Relaxed structures: PbZrO3

In PbZrO3, one O atom in 24 (next to 3 Zr) was replaced by N, F or P. All runs used one cell of 40 atoms, in which the atoms and the lattice relaxed.

PbZrO3 (P21/c), relaxed in r2SCAN:
{"group": "P2_1/c", "cell": {"a": 7.128, "b": 5.564, "c": 7.652, "beta": 98.36}, "sites": [["O", "4e", 0.1503, 0.6443, 0.5759], ["O", "4e", 0.3154, 0.0754, 0.4554], ["O", "4e", 0.4572, 0.5822, 0.3315], ["Pb", "4e", 0.1075, 0.2418, 0.1421], ["Zr", "4e", 0.4213, 0.743, 0.0789]]}

PbZrO3 (P21/c), relaxed in PBEsol:
{"group": "P2_1/c", "cell": {"a": 7.034, "b": 5.549, "c": 7.611, "beta": 97.93}, "sites": [["O", "4e", 0.1458, 0.6509, 0.5816], ["O", "4e", 0.3143, 0.0736, 0.4544], ["O", "4e", 0.4575, 0.5823, 0.3326], ["Pb", "4e", 0.1061, 0.2426, 0.1454], ["Zr", "4e", 0.421, 0.743, 0.0796]]}

PbZrO3 (P21/c), relaxed in r2SCAN+rVV10:
{"group": "P2_1/c", "cell": {"a": 7.067, "b": 5.544, "c": 7.624, "beta": 98.27}, "sites": [["O", "4e", 0.1477, 0.6455, 0.5794], ["O", "4e", 0.3138, 0.0749, 0.4539], ["O", "4e", 0.4558, 0.5818, 0.3317], ["Pb", "4e", 0.1056, 0.2442, 0.1444], ["Zr", "4e", 0.4203, 0.7431, 0.0791]]}

PbZrO3 (P21/c), relaxed in PBE0-1/3:
{"group": "P2_1/c", "cell": {"a": 7.134, "b": 5.536, "c": 7.629, "beta": 98.52}, "sites": [["O", "4e", 0.1532, 0.6404, 0.5716], ["O", "4e", 0.3173, 0.0761, 0.4566], ["O", "4e", 0.4575, 0.5822, 0.3314], ["Pb", "4e", 0.1085, 0.2401, 0.1387], ["Zr", "4e", 0.4224, 0.743, 0.0786]]}

N substituting for O (next to 3 Zr) in PbZrO3 (P21/c), 1 in 24, spin-polarized, relaxed in r2SCAN:
40
Lattice="-7.1222 5.5927 0.0114 7.1011 5.5665 -0.0481 1.0908 -5.5566 -7.6017" pbc="T T T"
O -1.221 -3.237 -7.337
O -1.185 2.37 -7.27
O -5.034 0.829 -7.011
O 2.058 0.789 -7.047
Zr -3.1 1.442 -7.006
Zr 3.969 1.442 -7.009
Pb 1.686 -1.359 -6.544
Pb 1.664 4.26 -6.548
O 4.779 -0.45 -6.318
O -2.324 -0.437 -6.316
O 4.014 2.343 -5.079
O -3.119 2.373 -5.112
Pb -0.075 1.477 -4.879
Pb 6.998 1.454 -4.934
O -0.424 -1.934 -4.401
Zr 4.739 4.241 -4.431
Zr -2.381 4.259 -4.408
O -0.454 3.62 -4.34
O 2.83 -0.391 -4.159
O 2.815 5.164 -4.227
O -1.756 0.465 -3.456
O -1.749 6.025 -3.464
Zr -3.689 1.397 -3.261
O 1.479 7.566 -3.294
Zr 3.466 1.373 -3.21
O 1.543 2.015 -3.243
Pb -5.958 4.158 -2.731
Pb 1.183 4.161 -2.739
O -2.966 3.285 -2.54
O 4.234 3.255 -2.547
O -3.68 6.037 -1.288
N 3.343 6.029 -1.338
Pb -0.57 1.364 -1.092
Pb -0.625 6.895 -1.096
Zr -2.944 4.133 -0.61
Zr 4.201 4.117 -0.606
O -1.003 4.737 -0.594
O 6.1 4.801 -0.63
O 2.296 3.177 -0.349
O 2.252 8.804 -0.305

N substituting for O (next to 3 Zr) in PbZrO3 (P21/c), 1 in 24, spin-polarized, relaxed in PBEsol:
40
Lattice="-7.0202 5.5954 -0.0234 6.9671 5.5284 -0.0349 1.0633 -5.5272 -7.5364" pbc="T T T"
O -1.207 -3.204 -7.297
O -1.181 2.401 -7.229
Zr 3.858 1.423 -6.986
Zr -3.076 1.458 -6.964
O -5.019 0.886 -6.907
O 1.912 0.867 -6.874
Pb 1.574 4.243 -6.474
Pb 1.62 -1.344 -6.446
O 4.663 -0.451 -6.267
O -2.288 -0.42 -6.296
O -3.055 2.365 -5.074
O 3.958 2.316 -5.04
Pb 6.849 1.436 -4.933
Pb -0.095 1.51 -4.868
O -0.366 -1.855 -4.448
Zr 4.645 4.219 -4.411
Zr -2.361 4.253 -4.396
O -0.407 3.702 -4.349
O 2.735 5.14 -4.233
O 2.76 -0.392 -4.124
O -1.735 0.458 -3.397
O -1.741 6.011 -3.44
O 1.377 7.512 -3.273
Zr -3.656 1.39 -3.213
Zr 3.4 1.363 -3.182
O 1.468 1.996 -3.189
Pb -5.892 4.168 -2.715
Pb 1.196 4.18 -2.655
O 4.154 3.239 -2.541
O -2.941 3.283 -2.549
N 3.163 5.934 -1.344
O -3.643 6.022 -1.302
Pb -0.531 1.375 -1.109
Pb -0.618 6.896 -1.12
O -0.945 4.692 -0.66
Zr -2.9 4.133 -0.631
Zr 4.103 4.114 -0.613
O 6.013 4.749 -0.646
O 2.231 3.115 -0.363
O 2.178 8.748 -0.334

N substituting for O (next to 3 Zr) in PbZrO3 (P21/c), 1 in 24, spin-polarized, relaxed in r2SCAN+rVV10:
40
Lattice="-7.0599 5.5737 0.007 7.037 5.5451 -0.0455 1.0784 -5.5353 -7.5726" pbc="T T T"
O -1.202 -3.222 -7.301
O -1.167 2.366 -7.232
O -5.015 0.835 -6.958
O 2.009 0.796 -6.987
Zr -3.082 1.437 -6.98
Zr 3.922 1.436 -6.98
Pb 1.65 -1.365 -6.502
Pb 1.626 4.233 -6.508
O -2.291 -0.433 -6.297
O 4.744 -0.445 -6.295
O 3.969 2.335 -5.059
O -3.101 2.367 -5.093
Pb 6.946 1.434 -4.934
Pb -0.059 1.462 -4.877
O -0.398 -1.918 -4.415
Zr -2.356 4.244 -4.394
Zr 4.701 4.225 -4.415
O -0.43 3.617 -4.346
O 2.792 -0.386 -4.153
O 2.779 5.147 -4.229
O -1.734 0.462 -3.429
O -1.726 6.001 -3.442
O 1.439 7.531 -3.26
Zr -3.666 1.392 -3.249
Zr 3.429 1.369 -3.194
O 1.508 2.006 -3.205
Pb -5.923 4.155 -2.708
Pb 1.161 4.163 -2.707
O 4.208 3.24 -2.539
O -2.936 3.273 -2.535
O -3.658 6.013 -1.285
N 3.287 5.996 -1.335
Pb -0.546 1.374 -1.104
Pb -0.603 6.886 -1.109
O 6.064 4.78 -0.651
Zr -2.911 4.119 -0.611
Zr 4.167 4.104 -0.605
O -0.97 4.713 -0.625
O 2.264 3.157 -0.359
O 2.219 8.768 -0.315

N substituting for O (next to 3 Zr) in PbZrO3 (P21/c), 1 in 24, spin-polarized, relaxed in HSE06:
40
Lattice="-7.1469 5.584 0.0144 7.1253 5.5573 -0.0504 1.0975 -5.5481 -7.6003" pbc="T T T"
O -1.238 -3.235 -7.342
O -1.2 2.36 -7.278
O 2.092 0.775 -7.075
O -5.03 0.823 -7.029
Zr -3.102 1.438 -7.006
Zr 3.991 1.441 -7.005
Pb 1.711 -1.347 -6.564
Pb 1.69 4.266 -6.563
O -2.339 -0.437 -6.312
O 4.793 -0.45 -6.318
O 4.028 2.342 -5.076
O -3.123 2.371 -5.11
Pb -0.088 1.487 -4.861
Pb 7.011 1.467 -4.917
O -0.447 -1.939 -4.371
Zr 4.748 4.236 -4.428
Zr -2.392 4.257 -4.404
O -0.472 3.609 -4.32
O 2.839 5.154 -4.213
O 2.856 -0.393 -4.15
O -1.774 0.468 -3.47
O -1.769 6.019 -3.47
Zr -3.689 1.399 -3.269
O 1.567 2.018 -3.266
O 1.51 7.566 -3.328
Zr 3.483 1.37 -3.209
Pb -5.964 4.14 -2.751
Pb 1.198 4.141 -2.761
O 4.242 3.249 -2.545
O -2.973 3.279 -2.539
O -3.691 6.025 -1.284
N 3.367 6.026 -1.337
Pb -0.589 1.345 -1.069
Pb -0.64 6.866 -1.076
Zr -2.962 4.123 -0.606
Zr 4.211 4.104 -0.603
O -1.03 4.736 -0.563
O 6.102 4.797 -0.603
O 2.319 3.175 -0.339
O 2.272 8.79 -0.295

N substituting for O (next to 3 Zr) in PbZrO3 (P21/c), 1 in 24, spin-polarized, relaxed in PBE0-1/3:
40
Lattice="-7.1295 5.5654 0.0191 7.1087 5.5397 -0.0544 1.0993 -5.5305 -7.5847" pbc="T T T"
O -1.23 -3.225 -7.323
O -1.192 2.349 -7.261
O 2.097 0.76 -7.067
O -5.01 0.807 -7.02
Zr -3.09 1.431 -6.989
Zr 3.987 1.438 -6.986
Pb 1.708 -1.345 -6.559
Pb 1.687 4.249 -6.558
O -2.33 -0.437 -6.297
O 4.787 -0.449 -6.308
O 4.017 2.333 -5.067
O -3.115 2.363 -5.099
Pb 7.003 1.461 -4.902
Pb -0.08 1.479 -4.844
O -0.45 -1.946 -4.353
Zr -2.384 4.243 -4.393
Zr 4.738 4.223 -4.42
O -0.473 3.583 -4.304
O 2.833 5.137 -4.204
O 2.851 -0.393 -4.141
O -1.767 0.469 -3.467
O -1.761 6.002 -3.463
Zr -3.677 1.396 -3.263
O 1.569 2.021 -3.263
O 1.515 7.557 -3.329
Zr 3.478 1.365 -3.202
Pb 1.191 4.126 -2.765
Pb -5.953 4.13 -2.748
O 4.234 3.239 -2.541
O -2.96 3.269 -2.531
O -3.682 6.006 -1.279
N 3.361 6.009 -1.336
Pb -0.586 1.342 -1.059
Pb -0.631 6.846 -1.065
Zr -2.955 4.108 -0.602
Zr 4.202 4.089 -0.603
O -1.03 4.734 -0.555
O 6.085 4.792 -0.602
O 2.313 3.167 -0.339
O 2.266 8.763 -0.294

F substituting for O (next to 3 Zr) in PbZrO3 (P21/c), 1 in 24, relaxed in r2SCAN:
40
Lattice="-7.3246 5.5618 0.0315 7.3105 5.5442 -0.0465 1.1274 -5.5441 -7.5303" pbc="T T T"
O -1.293 -3.273 -7.269
O -1.289 2.325 -7.175
O 2.286 0.672 -7.121
O -5.151 0.747 -6.999
Zr -3.246 1.37 -6.957
Zr 4.115 1.491 -6.843
Pb 1.794 -1.397 -6.5
Pb 1.652 4.184 -6.489
O 4.935 -0.436 -6.315
O -2.373 -0.443 -6.219
O -3.297 2.37 -5.069
O 4.055 2.376 -5.036
Pb -0.06 1.42 -4.84
Pb -0.045 7.007 -4.792
Zr -2.432 4.273 -4.352
O -0.542 3.527 -4.298
Zr 4.896 4.245 -4.325
O -0.5 -1.972 -4.209
O 2.951 -0.398 -4.137
O 2.975 5.166 -4.091
O -1.862 6.025 -3.468
O -1.849 0.495 -3.377
Zr -3.764 1.451 -3.311
O 1.628 2.033 -3.311
Zr 3.533 1.363 -3.17
O 1.615 7.584 -3.21
Pb 1.155 4.148 -2.769
Pb -6.117 4.172 -2.645
O 4.346 3.237 -2.493
O -2.971 3.265 -2.499
O -3.831 5.977 -1.268
F 3.468 5.99 -1.347
Pb -0.629 1.364 -1.084
Pb -0.52 6.864 -1.059
Zr -2.985 4.112 -0.569
O 6.208 4.807 -0.568
Zr 4.353 3.996 -0.542
O -1.069 4.761 -0.49
O 2.394 3.164 -0.351
O 2.404 8.737 -0.311

F substituting for O (next to 3 Zr) in PbZrO3 (P21/c), 1 in 24, relaxed in PBEsol:
40
Lattice="-7.2324 5.5382 0.0025 7.2234 5.5272 -0.0113 1.0782 -5.5275 -7.4969" pbc="T T T"
O -1.305 -3.272 -7.254
O -1.286 2.309 -7.148
O 2.185 0.701 -7.037
O -5.147 0.775 -6.949
Zr -3.234 1.362 -6.931
Zr 4.028 1.48 -6.781
Pb 1.723 -1.404 -6.448
Pb 1.602 4.161 -6.422
O 4.851 -0.434 -6.279
O -2.365 -0.448 -6.212
O -3.285 2.365 -5.056
O 3.983 2.376 -4.987
Pb -0.061 1.405 -4.838
Pb -0.039 6.972 -4.793
Zr -2.424 4.256 -4.351
O -0.528 3.54 -4.314
Zr 4.827 4.232 -4.291
O -0.476 -1.929 -4.231
O 2.887 -0.382 -4.114
O 2.912 5.15 -4.065
O -1.84 6 -3.46
O -1.835 0.491 -3.366
Zr -3.737 1.441 -3.302
O 1.564 1.997 -3.254
Zr 3.475 1.363 -3.13
O 1.548 7.519 -3.136
Pb 1.102 4.139 -2.725
Pb -6.062 4.159 -2.636
O 4.293 3.226 -2.47
O -2.955 3.255 -2.509
O -3.788 5.949 -1.27
F 3.41 5.96 -1.316
Pb -0.597 1.364 -1.101
Pb -0.507 6.84 -1.085
Zr -2.951 4.09 -0.585
O 6.177 4.753 -0.574
Zr 4.309 3.983 -0.528
O -1.025 4.697 -0.536
O 2.363 3.148 -0.343
O 2.361 8.704 -0.287

F substituting for O (next to 3 Zr) in PbZrO3 (P21/c), 1 in 24, relaxed in r2SCAN+rVV10:
40
Lattice="-7.2634 5.5376 0.0274 7.2529 5.5248 -0.0388 1.1105 -5.5244 -7.5018" pbc="T T T"
O -1.278 -3.266 -7.232
O 2.242 0.669 -7.074
O -1.273 2.312 -7.137
O -5.135 0.751 -6.954
Zr -3.231 1.363 -6.928
Zr 4.069 1.482 -6.809
Pb 1.758 -1.405 -6.453
Pb 1.627 4.155 -6.443
O 4.903 -0.429 -6.288
O -2.351 -0.442 -6.197
O -3.287 2.366 -5.05
O 4.004 2.375 -5.012
Pb -0.046 1.4 -4.841
Pb -0.029 6.964 -4.792
O -0.52 3.514 -4.303
Zr 4.862 4.228 -4.304
Zr -2.408 4.252 -4.338
O -0.48 -1.962 -4.214
O 2.914 -0.394 -4.132
O 2.936 5.146 -4.077
O -1.827 0.494 -3.357
O -1.837 6.002 -3.449
Zr -3.744 1.443 -3.293
O 1.59 2.015 -3.271
Zr 3.495 1.359 -3.152
O 1.581 7.546 -3.161
Pb 1.13 4.139 -2.732
Pb -6.083 4.164 -2.617
O -2.939 3.248 -2.491
O 4.319 3.222 -2.48
O -3.808 5.948 -1.263
F 3.431 5.961 -1.334
Pb -0.608 1.374 -1.098
Pb -0.499 6.849 -1.08
Zr -2.953 4.095 -0.568
O 6.181 4.784 -0.587
Zr 4.327 3.985 -0.538
O -1.039 4.731 -0.513
O 2.365 3.157 -0.358
O 2.375 8.702 -0.316

F substituting for O (next to 3 Zr) in PbZrO3 (P21/c), 1 in 24, relaxed in HSE06:
40
Lattice="-7.3435 5.5598 0.0262 7.3216 5.532 -0.0459 1.1305 -5.5346 -7.5294" pbc="T T T"
O -1.3 -3.26 -7.268
O -1.318 2.327 -7.193
O 2.309 0.666 -7.125
O -5.153 0.741 -7.026
Zr -3.253 1.368 -6.962
Zr 4.131 1.493 -6.839
Pb 1.81 -1.385 -6.515
Pb 1.641 4.186 -6.523
O 4.933 -0.44 -6.312
O -2.385 -0.438 -6.222
O -3.299 2.367 -5.071
O 4.069 2.368 -5.033
Pb -0.077 1.435 -4.829
Pb -0.064 7.017 -4.767
Zr -2.447 4.273 -4.356
O -0.56 3.525 -4.294
Zr 4.891 4.24 -4.325
O -0.52 -1.968 -4.191
O 2.967 -0.404 -4.123
O 2.991 5.163 -4.082
O -1.889 6.019 -3.479
O -1.861 0.499 -3.395
Zr -3.761 1.458 -3.317
O 1.642 2.029 -3.331
Zr 3.544 1.356 -3.169
O 1.635 7.595 -3.245
Pb 1.166 4.13 -2.804
Pb -6.128 4.165 -2.67
O 4.341 3.232 -2.495
O -2.974 3.262 -2.502
O -3.843 5.969 -1.271
F 3.475 5.985 -1.35
Pb -0.644 1.353 -1.061
Pb -0.512 6.842 -1.035
Zr -2.997 4.109 -0.569
Zr 4.343 3.982 -0.543
O -1.085 4.762 -0.469
O 6.186 4.811 -0.549
O 2.399 3.153 -0.341
O 2.427 8.718 -0.303

P substituting for O (next to 3 Zr) in PbZrO3 (P21/c), 1 in 24, spin-polarized, relaxed in r2SCAN:
40
Lattice="-7.0259 5.7375 -0.0583 6.8948 5.5704 -0.0264 1.077 -5.6083 -7.7991" pbc="T T T"
O -1.247 -3.302 -7.592
O -1.189 2.46 -7.518
Zr -3.042 1.441 -7.247
O -5.029 0.965 -7.132
Zr 3.768 1.499 -6.908
Pb 1.68 -1.331 -6.75
O 1.765 1.026 -6.731
Pb 1.46 4.367 -6.745
O 4.566 -0.477 -6.455
O -2.301 -0.444 -6.526
O -3.008 2.484 -5.357
Pb -0.063 1.527 -5.124
Pb 6.801 1.532 -5.125
O 3.989 2.338 -5.077
O -0.348 -1.743 -4.712
O -0.412 3.8 -4.66
Zr 4.569 4.327 -4.557
Zr -2.37 4.414 -4.596
O 2.633 5.223 -4.458
O 2.796 -0.402 -4.166
O -5.509 2.302 -3.704
Zr -3.626 1.539 -3.614
O -1.731 6.127 -3.593
O -1.829 0.469 -3.523
O 1.548 1.98 -3.431
Zr 3.461 1.342 -3.125
Pb 1.083 4.106 -2.969
Pb 1.085 -1.386 -2.933
O -2.895 3.334 -2.678
O 4.175 3.274 -2.59
P 2.396 5.947 -1.457
O -3.685 6.059 -1.337
Pb -0.529 1.395 -1.071
Pb -0.324 6.915 -1.09
Zr -2.926 4.127 -0.685
Zr 4.073 3.994 -0.596
O -0.978 4.786 -0.583
O 5.872 4.884 -0.584
O 2.239 2.973 -0.389
O 2.127 8.813 -0.202

P substituting for O (next to 3 Zr) in PbZrO3 (P21/c), 1 in 24, spin-polarized, relaxed in PBEsol:
40
Lattice="-6.9734 5.7312 -0.0782 6.8203 5.5362 -0.014 1.0604 -5.5847 -7.7164" pbc="T T T"
O -1.241 -3.287 -7.518
O -1.205 2.461 -7.433
Zr -3.05 1.437 -7.185
O -5.045 1.019 -7.008
Zr 3.712 1.484 -6.828
Pb 1.668 -1.313 -6.694
Pb 1.42 4.342 -6.652
O 1.709 1.05 -6.634
O -2.314 -0.446 -6.48
O 4.529 -0.487 -6.4
O -3.003 2.492 -5.311
Pb -0.107 1.52 -5.104
Pb 6.722 1.532 -5.091
O 3.96 2.325 -5.009
O -0.319 -1.663 -4.712
O -0.392 3.833 -4.649
Zr 4.515 4.309 -4.481
Zr -2.362 4.409 -4.543
O 2.591 5.206 -4.411
O 2.776 -0.381 -4.138
Zr -3.623 1.544 -3.584
O 1.315 7.832 -3.64
O -1.722 6.111 -3.538
O -1.828 0.481 -3.445
O 1.504 1.933 -3.384
Zr 3.426 1.341 -3.07
Pb 1.067 -1.349 -2.883
Pb 1.05 4.061 -2.9
O -2.879 3.336 -2.673
O 4.14 3.272 -2.568
P 2.325 5.885 -1.429
O -3.69 6.021 -1.336
Pb -0.519 1.397 -1.085
Pb -0.307 6.908 -1.13
Zr -2.91 4.118 -0.684
Zr 4.032 3.975 -0.562
O -0.968 4.753 -0.618
O 5.848 4.821 -0.604
O 2.213 2.907 -0.45
O 2.079 8.733 -0.229

P substituting for O (next to 3 Zr) in PbZrO3 (P21/c), 1 in 24, spin-polarized, relaxed in r2SCAN+rVV10:
40
Lattice="-6.971 5.7204 -0.0569 6.8382 5.5504 -0.027 1.0708 -5.5904 -7.7558" pbc="T T T"
O -1.217 -3.289 -7.536
O -1.168 2.446 -7.463
Zr -3.032 1.435 -7.207
O -5.02 0.988 -7.044
Zr 3.737 1.484 -6.872
Pb 1.644 -1.328 -6.692
O 1.738 1.021 -6.682
Pb 1.449 4.342 -6.687
O -2.297 -0.452 -6.497
O 4.545 -0.483 -6.429
O -2.985 2.48 -5.328
Pb -0.073 1.516 -5.114
Pb 6.759 1.513 -5.116
O 3.965 2.324 -5.044
O -0.317 -1.709 -4.733
O -0.386 3.807 -4.664
Zr -2.349 4.4 -4.558
Zr 4.54 4.305 -4.52
O 2.606 5.204 -4.434
O 2.766 -0.392 -4.157
O -5.479 2.304 -3.66
Zr -3.603 1.53 -3.591
O -1.804 0.464 -3.476
O -1.706 6.099 -3.541
O 1.523 1.977 -3.41
Zr 3.43 1.345 -3.099
Pb 1.06 -1.361 -2.905
Pb 1.042 4.088 -2.925
O -2.853 3.322 -2.667
O 4.177 3.262 -2.579
P 2.37 5.914 -1.448
O -3.683 6.025 -1.33
Pb -0.514 1.401 -1.08
Pb -0.32 6.919 -1.11
Zr -2.904 4.115 -0.677
Zr 4.047 3.986 -0.58
O -0.963 4.782 -0.591
O 5.851 4.861 -0.596
O 2.22 2.936 -0.437
O 2.097 8.759 -0.229

P substituting for O (next to 3 Zr) in PbZrO3 (P21/c), 1 in 24, spin-polarized, relaxed in HSE06:
40
Lattice="-7.0568 5.7333 -0.0573 6.9174 5.5568 -0.0258 1.0852 -5.6012 -7.7964" pbc="T T T"
O -1.271 -3.3 -7.602
O -1.212 2.462 -7.521
O -5.014 0.931 -7.18
Zr -3.04 1.435 -7.244
Zr 3.782 1.51 -6.901
Pb 1.734 -1.321 -6.788
Pb 1.463 4.362 -6.769
O 1.784 1.031 -6.738
O -2.286 -0.433 -6.517
O 4.565 -0.472 -6.448
O -3.031 2.483 -5.352
Pb -0.057 1.535 -5.106
Pb 6.813 1.548 -5.101
O 3.992 2.343 -5.078
O -0.375 -1.763 -4.649
O -0.44 3.779 -4.615
Zr 4.579 4.324 -4.554
Zr -2.385 4.411 -4.597
O 2.652 5.212 -4.457
O 2.818 -0.411 -4.151
O -5.523 2.293 -3.714
Zr -3.639 1.544 -3.616
O -1.757 6.134 -3.617
O -1.854 0.48 -3.535
O 1.565 1.975 -3.434
Zr 3.474 1.332 -3.131
Pb 1.117 4.094 -2.993
Pb 1.115 -1.406 -2.934
O -2.924 3.329 -2.675
O 4.164 3.264 -2.585
P 2.383 5.93 -1.456
O -3.68 6.057 -1.335
Pb -0.546 1.378 -1.059
Pb -0.329 6.883 -1.072
Zr -2.935 4.123 -0.682
Zr 4.076 3.976 -0.602
O -0.988 4.77 -0.582
O 5.865 4.875 -0.571
O 2.255 2.97 -0.364
O 2.143 8.818 -0.182

P substituting for O (next to 3 Zr) in PbZrO3 (P21/c), 1 in 24, spin-polarized, relaxed in PBE0-1/3:
40
Lattice="-7.0361 5.7128 -0.0497 6.9011 5.5418 -0.0306 1.0872 -5.585 -7.7804" pbc="T T T"
O -1.26 -3.292 -7.583
O -1.197 2.448 -7.503
O -4.989 0.911 -7.17
Zr -3.022 1.427 -7.225
Zr 3.779 1.503 -6.89
Pb 1.723 -1.32 -6.77
Pb 1.468 4.345 -6.758
O 1.789 1.013 -6.734
O -2.272 -0.435 -6.499
O 4.558 -0.472 -6.439
O -3.016 2.473 -5.339
Pb -0.048 1.529 -5.088
Pb 6.804 1.539 -5.088
O 3.984 2.333 -5.069
O -0.374 -1.775 -4.632
O -0.439 3.754 -4.594
Zr -2.375 4.394 -4.58
Zr 4.572 4.307 -4.543
O 2.649 5.195 -4.448
O 2.808 -0.409 -4.145
O -5.5 2.292 -3.709
Zr -3.623 1.535 -3.606
O -1.747 6.114 -3.607
O -1.841 0.478 -3.53
O 1.567 1.988 -3.434
Zr 3.467 1.331 -3.13
Pb 1.111 4.087 -2.988
Pb 1.114 -1.403 -2.932
O -2.913 3.319 -2.667
O 4.159 3.255 -2.581
P 2.389 5.919 -1.458
O -3.664 6.039 -1.329
Pb -0.542 1.373 -1.052
Pb -0.336 6.868 -1.059
Zr -2.926 4.11 -0.674
Zr 4.065 3.969 -0.6
O -0.984 4.767 -0.571
O 5.849 4.869 -0.567
O 2.251 2.965 -0.363
O 2.14 8.796 -0.18
